Relaxed structures: Au5Co

In Au5Co, the spins of the Co atoms were started parallel, alternating in sign from one plane of Co to the next, or absent. Indices refer to the conventional cell of the ordered crystal (Cmmm). On the cubic axes of the simpler crystal in which Co and Au aren't told apart, (001) is of the type {100}, (010) is of the type {100} and (110) is of the type {310}. The atoms, the lattice and the sizes of the moments relaxed in each state.

Au5Co (Cmmm), spins ferromagnetic, relaxed in PBEsol (VASP):
{"group": "Cmmm", "cell": {"a": 4.005, "b": 12.024, "c": 4.003}, "sites": [["Au", "2c", 0, 0.5, 0.5], ["Au", "4i", 0, 0.3381, 0], ["Au", "4j", 0, 0.1618, 0.5], ["Co", "2a", 0, 0, 0]]}

Au5Co (Cmmm), spins ferromagnetic, relaxed in r2SCAN (VASP):
{"group": "Cmmm", "cell": {"a": 3.865, "b": 12.52, "c": 4.164}, "sites": [["Au", "2c", 0, 0.5, 0.5], ["Au", "4i", 0, 0.3409, 0], ["Au", "4j", 0, 0.1648, 0.5], ["Co", "2a", 0, 0, 0]]}

Au5Co (Cmmm), spins alternating (001) planes, relaxed in PBEsol (VASP):
{"group": "Cmmm", "cell": {"a": 3.972, "b": 12.054, "c": 4.028}, "sites": [["Au", "2c", 0, 0.5, 0.5], ["Au", "4i", 0, 0.3389, 0], ["Au", "4j", 0, 0.1623, 0.5], ["Co", "2a", 0, 0, 0]]}

Au5Co (Cmmm), spins alternating (010) planes, relaxed in PBEsol (VASP):
{"group": "Cmmm", "cell": {"a": 3.94, "b": 12.185, "c": 4.018}, "sites": [["Au", "2c", 0, 0.5, 0.5], ["Au", "4i", 0, 0.3392, 0], ["Au", "4j", 0, 0.1625, 0.5], ["Co", "2a", 0, 0, 0]]}

Au5Co (started in Cmmm), spins alternating (110) planes, relaxed in PBEsol (VASP):
{"group": "P2/m", "cell": {"a": 4.004, "b": 3.987, "c": 6.365, "beta": 108.29}, "sites": [["Au", "1e", 0.5, 0.5, 0], ["Au", "2m", 0.3384, 0, 0.6762], ["Au", "2n", 0.1613, 0.5, 0.3233], ["Co", "1a", 0, 0, 0]]}

Au5Co (Cmmm), no spin, relaxed in PBEsol (VASP) (doubtful):
{"group": "Cmmm", "cell": {"a": 4.072, "b": 12.09, "c": 3.879}, "sites": [["Au", "2c", 0, 0.5, 0.5], ["Au", "4i", 0, 0.3365, 0], ["Au", "4j", 0, 0.1593, 0.5], ["Co", "2a", 0, 0, 0]]}

Au5Co (Cmmm), no spin, relaxed in r2SCAN (VASP):
{"group": "Cmmm", "cell": {"a": 4.227, "b": 12.405, "c": 3.762}, "sites": [["Au", "2c", 0, 0.5, 0.5], ["Au", "4i", 0, 0.333, 0], ["Au", "4j", 0, 0.1543, 0.5], ["Co", "2a", 0, 0, 0]]}
